Relaxed structures: VW2GeSi5

In VW2GeSi5, every W atom was replaced by Ti, Nb or Mo. Each began in the structure of VW2GeSi5, and the atoms and the lattice relaxed within its symmetry.

VW2GeSi5 (I4mm), relaxed in PW91 (VASP):
{"group": "I4mm", "cell": {"a": 3.228, "c": 23.83}, "sites": [["Ge", "2a", 0, 0, 0.5523], ["Si", "2a", 0, 0, 0.1122], ["Si", "2a", 0, 0, 0.2226], ["Si", "2a", 0, 0, 0.4449], ["Si", "2a", 0, 0, 0.7788], ["Si", "2a", 0, 0, 0.89], ["V", "2a", 0, 0, 0.9978], ["W", "2a", 0, 0, 0.3333], ["W", "2a", 0, 0, 0.6682]]}

VTi2GeSi5 (I4mm), relaxed in PW91 (VASP):
{"group": "I4mm", "cell": {"a": 3.219, "c": 24.726}, "sites": [["Ge", "2a", 0, 0, 0.5518], ["Si", "2a", 0, 0, 0.1097], ["Si", "2a", 0, 0, 0.2239], ["Si", "2a", 0, 0, 0.4459], ["Si", "2a", 0, 0, 0.7763], ["Si", "2a", 0, 0, 0.8935], ["Ti", "2a", 0, 0, 0.3349], ["Ti", "2a", 0, 0, 0.6662], ["V", "2a", 0, 0, 0.9978]]}

VNb2GeSi5 (I4mm), relaxed in PW91 (VASP):
{"group": "I4mm", "cell": {"a": 3.268, "c": 24.573}, "sites": [["Ge", "2a", 0, 0, 0.5515], ["Nb", "2a", 0, 0, 0.3347], ["Nb", "2a", 0, 0, 0.6663], ["Si", "2a", 0, 0, 0.11], ["Si", "2a", 0, 0, 0.2232], ["Si", "2a", 0, 0, 0.446], ["Si", "2a", 0, 0, 0.7778], ["Si", "2a", 0, 0, 0.8924], ["V", "2a", 0, 0, 0.998]]}

VNb2GeSi5 (I4mm), relaxed in r2SCAN (VASP):
{"group": "I4mm", "cell": {"a": 3.252, "c": 24.416}, "sites": [["Ge", "2a", 0, 0, 0.5514], ["Nb", "2a", 0, 0, 0.3349], ["Nb", "2a", 0, 0, 0.6661], ["Si", "2a", 0, 0, 0.1093], ["Si", "2a", 0, 0, 0.2234], ["Si", "2a", 0, 0, 0.4462], ["Si", "2a", 0, 0, 0.7775], ["Si", "2a", 0, 0, 0.8931], ["V", "2a", 0, 0, 0.9982]]}

VMo2GeSi5 (I4mm), relaxed in PBE (Quantum ESPRESSO):
{"group": "I4mm", "cell": {"a": 3.211, "c": 23.837}, "sites": [["Ge", "2a", 0, 0, 0.5527], ["Mo", "2a", 0, 0, 0.3332], ["Mo", "2a", 0, 0, 0.6681], ["Si", "2a", 0, 0, 0.1129], ["Si", "2a", 0, 0, 0.2226], ["Si", "2a", 0, 0, 0.4446], ["Si", "2a", 0, 0, 0.7788], ["Si", "2a", 0, 0, 0.8893], ["V", "2a", 0, 0, 0.9977]]}

VMo2GeSi5 (I4mm), relaxed in PW91 (VASP):
{"group": "I4mm", "cell": {"a": 3.219, "c": 23.865}, "sites": [["Ge", "2a", 0, 0, 0.5526], ["Mo", "2a", 0, 0, 0.3332], ["Mo", "2a", 0, 0, 0.6681], ["Si", "2a", 0, 0, 0.1129], ["Si", "2a", 0, 0, 0.2225], ["Si", "2a", 0, 0, 0.4447], ["Si", "2a", 0, 0, 0.7789], ["Si", "2a", 0, 0, 0.8893], ["V", "2a", 0, 0, 0.9977]]}

VTi2GeSi5 (I4mm), held on the lattice of VW2GeSi5, relaxed in PBE (Quantum ESPRESSO):
{"group": "I4mm", "cell": {"a": 3.22, "c": 23.798}, "sites": [["Ge", "2a", 0, 0, 0.5526], ["Si", "2a", 0, 0, 0.1103], ["Si", "2a", 0, 0, 0.2235], ["Si", "2a", 0, 0, 0.4452], ["Si", "2a", 0, 0, 0.7771], ["Si", "2a", 0, 0, 0.8921], ["Ti", "2a", 0, 0, 0.3345], ["Ti", "2a", 0, 0, 0.6663], ["V", "2a", 0, 0, 0.9983]]}

VTi2GeSi5 (I4mm), held on the lattice of VW2GeSi5, relaxed in PW91 (VASP):
{"group": "I4mm", "cell": {"a": 3.228, "c": 23.829}, "sites": [["Ge", "2a", 0, 0, 0.5525], ["Si", "2a", 0, 0, 0.1105], ["Si", "2a", 0, 0, 0.2235], ["Si", "2a", 0, 0, 0.4453], ["Si", "2a", 0, 0, 0.7772], ["Si", "2a", 0, 0, 0.892], ["Ti", "2a", 0, 0, 0.3345], ["Ti", "2a", 0, 0, 0.6663], ["V", "2a", 0, 0, 0.9983]]}
